Relaxed structures: LiFeNb2O6

In LiFeNb2O6 at 8 GPa, every Nb atom was replaced by Zr or Hf. Each began in the structure of LiFeNb2O6, and the atoms and the lattice relaxed at 8 GPa within its symmetry.

LiFeZr2O6 (Pmm2), at 8 GPa, spin-polarized, relaxed in r2SCAN (VASP):
{"group": "Pmm2", "cell": {"a": 3.439, "b": 8.697, "c": 3.97}, "sites": [["Fe", "1b", 0, 0.5, 0.2027], ["Li", "1a", 0, 0, 0.1492], ["O", "1c", 0.5, 0, 0.6174], ["O", "1d", 0.5, 0.5, 0.0173], ["O", "2g", 0, 0.3452, 0.5551], ["O", "2h", 0.5, 0.1845, 0.1239], ["Zr", "2h", 0.5, 0.2292, 0.6375]]}

LiFeZr2O6 (Pmm2), at 8 GPa, spin-polarized, relaxed in PBEsol (VASP):
{"group": "Pmm2", "cell": {"a": 3.481, "b": 8.395, "c": 3.944}, "sites": [["Fe", "1b", 0, 0.5, 0.1721], ["Li", "1a", 0, 0, 0.1688], ["O", "1c", 0.5, 0, 0.6314], ["O", "1d", 0.5, 0.5, 0.9787], ["O", "2g", 0, 0.3463, 0.544], ["O", "2h", 0.5, 0.185, 0.1379], ["Zr", "2h", 0.5, 0.2388, 0.6524]]}

LiFeHf2O6 (Pmm2), at 8 GPa, spin-polarized, relaxed in r2SCAN (VASP):
{"group": "Pmm2", "cell": {"a": 3.418, "b": 8.666, "c": 3.935}, "sites": [["Fe", "1b", 0, 0.5, 0.2066], ["Hf", "2h", 0.5, 0.2275, 0.6316], ["Li", "1a", 0, 0, 0.1405], ["O", "1c", 0.5, 0, 0.6175], ["O", "1d", 0.5, 0.5, 0.0209], ["O", "2g", 0, 0.3426, 0.5633], ["O", "2h", 0.5, 0.1867, 0.1223]]}

LiFeHf2O6 (Pmm2), at 8 GPa, spin-polarized, relaxed in PBEsol (VASP):
{"group": "Pmm2", "cell": {"a": 3.482, "b": 8.279, "c": 3.918}, "sites": [["Fe", "1b", 0, 0.5, 0.1662], ["Hf", "2h", 0.5, 0.24, 0.6518], ["Li", "1a", 0, 0, 0.1669], ["O", "1c", 0.5, 0, 0.6354], ["O", "1d", 0.5, 0.5, 0.9683], ["O", "2g", 0, 0.3446, 0.5492], ["O", "2h", 0.5, 0.1879, 0.1404]]}
